Computed properties of Pd4Cd3Al (I4/mmm)

Pd4Cd3Al was derived from Pd4Zn3Al (I4/mmm) by replacing Zn by Cd.

Method
We optimised the atoms and lattice with plane-wave r2SCAN in our DFT code, keeping the symmetry. For comparison we relaxed it with PBEsol (our DFT code) and the machine-learned potential MACE-MPA-0.

Computing times, on virtual CPUs of a shared AMD EPYC server
Method | k-points | One run
r2SCAN (our DFT code) | 8×8×8 | 61 s on 1 CPU
r2SCAN (GPAW) | 8×8×8 | not given
PBEsol (our DFT code) | 8×8×8 | 32 s on 1 CPU
r2SCAN+SOC (our DFT code) | 8×8×8 | 73 s on 2 CPUs
MACE-MPA-0 | n/a | under 1 s on 1 CPU
One run is the wall time to compute the 8-atom cell from scratch, at fixed geometry with those k-points, plus any analysis of its bands, orbitals and charges, which differs between methods.

The cell's proportions changed by 29% as it relaxed. The density of states is a broadened average over interpolated bands, and can be 20% or more from the value at the Fermi level itself.

Structure
The crystal is tetragonal (I4/mmm). Its primitive cell in fractional coordinates:
a, b, c = 4.292, 4.292, 7.692 Å; α, β, γ = 106.2°, 106.2°, 90°
Al 0.5 0.5 0
Cd 0 0 0
Cd 0.7504 0.7504 0.5007
Cd 0.2496 0.2496 0.4993
Pd 0.8835 0.3835 0.767
Pd 0.1165 0.6165 0.233
Pd 0.3835 0.8835 0.767
Pd 0.6165 0.1165 0.233

Properties
Property | r2SCAN | PBEsol | MACE-MPA-0
Formation energy (eV/atom) | −0.547 | −0.528 | −0.512
Volume per atom (Å³) | 16.27 | 15.91 | 16.83
Bulk modulus (GPa) | n/a | 144 | 110
Density of states at E_F (states/eV per atom) | 0.36 | 0.36 | n/a
Highest phonon at Γ (cm⁻¹) | n/a | 244 | 217

It has no band gap in r2SCAN. The hybrid HSE06 in our DFT code has no result, as its relaxation didn't settle in 14 steps.

Stability
At 0 K, PBEsol finds no imaginary vibration at the zone centre.